Crystal record: MgZr3Ir2NiAlGa (Pm)

MgZr3Ir2NiAlGa was built from MgZr3Ir2NiAl2 (Amm2) by replacing 50% of the Al by Ga in an ordered pattern.

The geometry is from r2SCAN (our DFT code, 500 eV cutoff) under symmetry constraints. Single-point runs followed with the hybrid HSE06 (our DFT code) and the hybrid HISS (our DFT code). Values from the machine-learned potential SevenNet-0 follow a separate relaxation.

Computing times, on virtual CPUs of a shared AMD EPYC server
Method | k-points | One run
r2SCAN (our DFT code) | 9×5×5 | 89 s on 1 CPU
r2SCAN (GPAW) | 9×5×5 | not given
TM (VASP) | 9×5×5 | not given
r2SCAN (our DFT code, second run) | 9×5×5 | 62 s on 1 CPU
HISS (our DFT code) | 9×5×5 | 98 s on 6 CPUs
HSE06 (our DFT code) | 9×5×5 | 84 s on 6 CPUs
SevenNet-0 | n/a | under 1 s on 1 CPU
One run is the wall time to compute the 9-atom cell from scratch, at fixed geometry with those k-points, plus any analysis of its bands, orbitals and charges, which differs between methods.

The properties listed below are for a state with no moment on Ni. HSE06 tends to make a metal's bands too wide and its moments too large, so a GGA is often nearer to measurement. HISS tends to make a metal's bands too wide and its moments too large, so a GGA is often nearer to measurement. HISS is a doubly range-separated hybrid on PBE, with exact exchange only at middle range. The density of states is a broadened average over interpolated bands, and can be 20% or more from the value at the Fermi level itself.

The crystal is monoclinic (Pm). Its primitive cell in fractional coordinates:
a, b, c = 3.381, 7.256, 7.28 Å; α, β, γ = 120.12°, 90°, 90°
Mg 0 0.999 0.0008
Ga 0 0.7568 0.5052
Al 0 0.5063 0.7585
Ni 0.5 0.7337 0.7348
Zr 0.5 0.3584 0.3571
Zr 0.5 0.1596 0.7493
Zr 0.5 0.7511 0.1668
Ir 0 0.4229 0.0834
Ir 0 0.0925 0.4248

At 0 K, SevenNet-0 finds it unstable, with imaginary vibration in a supercell of 36 atoms (down to 43i cm⁻¹).

Formation energy (eV/atom): r2SCAN gives −0.762, SevenNet-0 gives −0.704
Volume per atom (Å³): r2SCAN gives 17.16, SevenNet-0 gives 17.55
Bulk modulus (GPa): SevenNet-0 gives 120
Density of states within 0.4 eV of E_F (states/eV per atom): r2SCAN gives 0.56, HSE06 gives 0.46, HISS gives 0.43

It has no band gap in r2SCAN. It has none in HISS or HSE06 either.